Relaxed structures: Ba2AgSb

Biaxial strain was applied to Ba2AgSb in the (110) plane. Positive strain is tensile. Indices refer to the conventional cell of the ordered crystal (Fm-3m). The atoms and the rest of the lattice relaxed, so that the only stress is the imposed one.

Ba2AgSb (Fm-3m), -1% biaxial strain in the (110) plane, relaxed in PBE (VASP):
{"group": "Immm", "cell": {"a": 5.845, "b": 5.944, "c": 8.266}, "sites": [["Ag", "2c", 0, 0, 0.5], ["Ba", "4j", 0, 0.5, 0.2493], ["Sb", "2a", 0, 0, 0]]}

Ba2AgSb (Fm-3m), -1% biaxial strain in the (110) plane, relaxed in PBE+D3(BJ) (CP2K):
{"group": "Immm", "cell": {"a": 5.767, "b": 5.862, "c": 8.155}, "sites": [["Ag", "2c", 0, 0, 0.5], ["Ba", "4j", 0, 0.5, 0.2491], ["Sb", "2a", 0, 0, 0]]}

Ba2AgSb (Fm-3m), -0.5% biaxial strain in the (110) plane, relaxed in PBE (VASP):
{"group": "Immm", "cell": {"a": 5.875, "b": 5.924, "c": 8.308}, "sites": [["Ag", "2c", 0, 0, 0.5], ["Ba", "4j", 0, 0.5, 0.2497], ["Sb", "2a", 0, 0, 0]]}

Ba2AgSb (Fm-3m), -0.5% biaxial strain in the (110) plane, relaxed in PBE+D3(BJ) (CP2K):
{"group": "Immm", "cell": {"a": 5.796, "b": 5.843, "c": 8.196}, "sites": [["Ag", "2c", 0, 0, 0.5], ["Ba", "4j", 0, 0.5, 0.2496], ["Sb", "2a", 0, 0, 0]]}

Ba2AgSb (Fm-3m), +0.5% biaxial strain in the (110) plane, relaxed in PBE (VASP):
{"group": "Immm", "cell": {"a": 5.884, "b": 5.934, "c": 8.391}, "sites": [["Ag", "2c", 0, 0, 0.5], ["Ba", "4j", 0, 0.5, 0.2497], ["Sb", "2a", 0, 0, 0]]}

Ba2AgSb (Fm-3m), +0.5% biaxial strain in the (110) plane, relaxed in PBE+D3(BJ) (CP2K):
{"group": "Immm", "cell": {"a": 5.806, "b": 5.854, "c": 8.279}, "sites": [["Ag", "2c", 0, 0, 0.5], ["Ba", "4j", 0, 0.5, 0.2496], ["Sb", "2a", 0, 0, 0]]}

Ba2AgSb (Fm-3m), +1% biaxial strain in the (110) plane, relaxed in PBE (VASP):
{"group": "Immm", "cell": {"a": 5.865, "b": 5.963, "c": 8.433}, "sites": [["Ag", "2c", 0, 0, 0.5], ["Ba", "4j", 0, 0.5, 0.2494], ["Sb", "2a", 0, 0, 0]]}

Ba2AgSb (Fm-3m), +1% biaxial strain in the (110) plane, relaxed in LDA (GPAW):
{"group": "Immm", "cell": {"a": 5.672, "b": 5.772, "c": 8.162}, "sites": [["Ag", "2c", 0, 0, 0.5], ["Ba", "4j", 0, 0.5, 0.2488], ["Sb", "2a", 0, 0, 0]]}

Ba2AgSb (Fm-3m), +1% biaxial strain in the (110) plane, relaxed in r2SCAN (GPAW):
{"group": "Immm", "cell": {"a": 5.862, "b": 5.962, "c": 8.432}, "sites": [["Ag", "2c", 0, 0, 0.5], ["Ba", "4j", 0, 0.5, 0.2493], ["Sb", "2a", 0, 0, 0]]}

Ba2AgSb (Fm-3m), +1% biaxial strain in the (110) plane, relaxed in PBE+D3(BJ) (CP2K):
{"group": "Immm", "cell": {"a": 5.788, "b": 5.883, "c": 8.32}, "sites": [["Ag", "2c", 0, 0, 0.5], ["Ba", "4j", 0, 0.5, 0.2492], ["Sb", "2a", 0, 0, 0]]}

Ba2AgSb (Fm-3m), +1% biaxial strain in the (110) plane, other dimensions held, relaxed in PBE (VASP):
{"group": "Immm", "cell": {"a": 5.904, "b": 5.963, "c": 8.433}, "sites": [["Ag", "2c", 0, 0, 0.5], ["Ba", "4j", 0, 0.5, 0.2497], ["Sb", "2a", 0, 0, 0]]}

Ba2AgSb (Fm-3m), +1% biaxial strain in the (110) plane, other dimensions held, relaxed in PBE+D3(BJ) (CP2K):
{"group": "Immm", "cell": {"a": 5.825, "b": 5.883, "c": 8.32}, "sites": [["Ag", "2c", 0, 0, 0.5], ["Ba", "4j", 0, 0.5, 0.2495], ["Sb", "2a", 0, 0, 0]]}
